Relaxed structures: V4Al23

In V4Al23, every V atom was replaced by Cr or Ta. Each began in the structure of V4Al23, and the atoms and the lattice relaxed within its symmetry.

V4Al23 (P63/mmc), relaxed in r2SCAN:
{"group": "P6_3/mmc", "cell": {"a": 7.623, "c": 16.912}, "sites": [["Al", "4f", "1/3", "2/3", 0.6152], ["Al", "6h", 0.1258, 0.2516, 0.25], ["Al", "12k", 0.0817, 0.5409, 0.1662], ["Al", "12k", 0.1249, 0.2498, 0.6167], ["Al", "12k", 0.21, 0.4201, 0.0297], ["V", "2a", 0, 0, 0], ["V", "6h", 0.2195, 0.4391, 0.75]]}

V4Al23 (P63/mmc), relaxed in PBEsol:
{"group": "P6_3/mmc", "cell": {"a": 7.623, "c": 16.914}, "sites": [["Al", "4f", "1/3", "2/3", 0.616], ["Al", "6h", 0.1257, 0.2514, 0.25], ["Al", "12k", 0.0808, 0.5404, 0.1664], ["Al", "12k", 0.125, 0.25, 0.6168], ["Al", "12k", 0.2102, 0.4204, 0.0295], ["V", "2a", 0, 0, 0], ["V", "6h", 0.2192, 0.4383, 0.75]]}

V4Al23 (P63/mmc), relaxed in r2SCAN+rVV10:
{"group": "P6_3/mmc", "cell": {"a": 7.613, "c": 16.894}, "sites": [["Al", "4f", "1/3", "2/3", 0.6151], ["Al", "6h", 0.1258, 0.2515, 0.25], ["Al", "12k", 0.0818, 0.5409, 0.1662], ["Al", "12k", 0.1249, 0.2497, 0.6167], ["Al", "12k", 0.21, 0.4201, 0.0297], ["V", "2a", 0, 0, 0], ["V", "6h", 0.2196, 0.4393, 0.75]]}

V4Al23 (P63/mmc), relaxed in HSE12s:
{"group": "P6_3/mmc", "cell": {"a": 7.614, "c": 16.894}, "sites": [["Al", "4f", "1/3", "2/3", 0.6164], ["Al", "6h", 0.1254, 0.2509, 0.25], ["Al", "12k", 0.0834, 0.5417, 0.1662], ["Al", "12k", 0.1249, 0.2498, 0.6165], ["Al", "12k", 0.2103, 0.4206, 0.0293], ["V", "2a", 0, 0, 0], ["V", "6h", 0.2196, 0.4392, 0.75]]}

Cr4Al23 (P63/mmc), relaxed in PBEsol:
{"group": "P6_3/mmc", "cell": {"a": 7.554, "c": 16.654}, "sites": [["Al", "4f", "1/3", "2/3", 0.6181], ["Al", "6h", 0.1259, 0.2518, 0.25], ["Al", "12k", 0.0755, 0.5378, 0.1661], ["Al", "12k", 0.1261, 0.2522, 0.616], ["Al", "12k", 0.2099, 0.4197, 0.0289], ["Cr", "2a", 0, 0, 0], ["Cr", "6h", 0.2149, 0.4298, 0.75]]}

Cr4Al23 (P63/mmc), relaxed in r2SCAN+rVV10:
{"group": "P6_3/mmc", "cell": {"a": 7.533, "c": 16.634}, "sites": [["Al", "4f", "1/3", "2/3", 0.6162], ["Al", "6h", 0.126, 0.2519, 0.25], ["Al", "12k", 0.0768, 0.5384, 0.1657], ["Al", "12k", 0.1259, 0.2519, 0.6161], ["Al", "12k", 0.2094, 0.4187, 0.029], ["Cr", "2a", 0, 0, 0], ["Cr", "6h", 0.216, 0.432, 0.75]]}

Ta4Al23 (P63/mmc), relaxed in PBEsol:
{"group": "P6_3/mmc", "cell": {"a": 7.852, "c": 17.28}, "sites": [["Al", "4f", "1/3", "2/3", 0.6113], ["Al", "6h", 0.1267, 0.2534, 0.25], ["Al", "12k", 0.0879, 0.5439, 0.1651], ["Al", "12k", 0.1261, 0.2521, 0.6158], ["Al", "12k", 0.2114, 0.4228, 0.03], ["Ta", "2a", 0, 0, 0], ["Ta", "6h", 0.2172, 0.4344, 0.75]]}

Ta4Al23 (P63/mmc), relaxed in r2SCAN+rVV10:
{"group": "P6_3/mmc", "cell": {"a": 7.848, "c": 17.259}, "sites": [["Al", "4f", "1/3", "2/3", 0.6111], ["Al", "6h", 0.1271, 0.2542, 0.25], ["Al", "12k", 0.0888, 0.5444, 0.165], ["Al", "12k", 0.1262, 0.2523, 0.6156], ["Al", "12k", 0.2114, 0.4227, 0.0304], ["Ta", "2a", 0, 0, 0], ["Ta", "6h", 0.2171, 0.4342, 0.75]]}

Ta4Al23 (P63/mmc), relaxed in HSE12s:
{"group": "P6_3/mmc", "cell": {"a": 7.864, "c": 17.326}, "sites": [["Al", "4f", "1/3", "2/3", 0.6125], ["Al", "6h", 0.1265, 0.2529, 0.25], ["Al", "12k", 0.0894, 0.5447, 0.1654], ["Al", "12k", 0.126, 0.2521, 0.6157], ["Al", "12k", 0.2118, 0.4236, 0.0299], ["Ta", "2a", 0, 0, 0], ["Ta", "6h", 0.2165, 0.4331, 0.75]]}

Ta4Al23 (P63/mmc), held on the lattice of V4Al23, relaxed in r2SCAN:
{"group": "P6_3/mmc", "cell": {"a": 7.622, "c": 16.919}, "sites": [["Al", "4f", "1/3", "2/3", 0.6092], ["Al", "6h", 0.1267, 0.2534, 0.25], ["Al", "12k", 0.0897, 0.5448, 0.1641], ["Al", "12k", 0.1257, 0.2515, 0.6158], ["Al", "12k", 0.2117, 0.4234, 0.0297], ["Ta", "2a", 0, 0, 0], ["Ta", "6h", 0.2173, 0.4346, 0.75]]}

Ta4Al23 (P63/mmc), held on the lattice of V4Al23, relaxed in PBEsol:
{"group": "P6_3/mmc", "cell": {"a": 7.622, "c": 16.921}, "sites": [["Al", "4f", "1/3", "2/3", 0.6094], ["Al", "6h", 0.1265, 0.253, 0.25], ["Al", "12k", 0.0891, 0.5446, 0.1642], ["Al", "12k", 0.1258, 0.2515, 0.6159], ["Al", "12k", 0.2117, 0.4234, 0.0295], ["Ta", "2a", 0, 0, 0], ["Ta", "6h", 0.2174, 0.4348, 0.75]]}

Ta4Al23 (P63/mmc), held on the lattice of V4Al23, relaxed in r2SCAN+rVV10:
{"group": "P6_3/mmc", "cell": {"a": 7.611, "c": 16.901}, "sites": [["Al", "4f", "1/3", "2/3", 0.6091], ["Al", "6h", 0.1267, 0.2534, 0.25], ["Al", "12k", 0.0896, 0.5448, 0.1641], ["Al", "12k", 0.1257, 0.2514, 0.6159], ["Al", "12k", 0.2117, 0.4234, 0.0297], ["Ta", "2a", 0, 0, 0], ["Ta", "6h", 0.2174, 0.4347, 0.75]]}
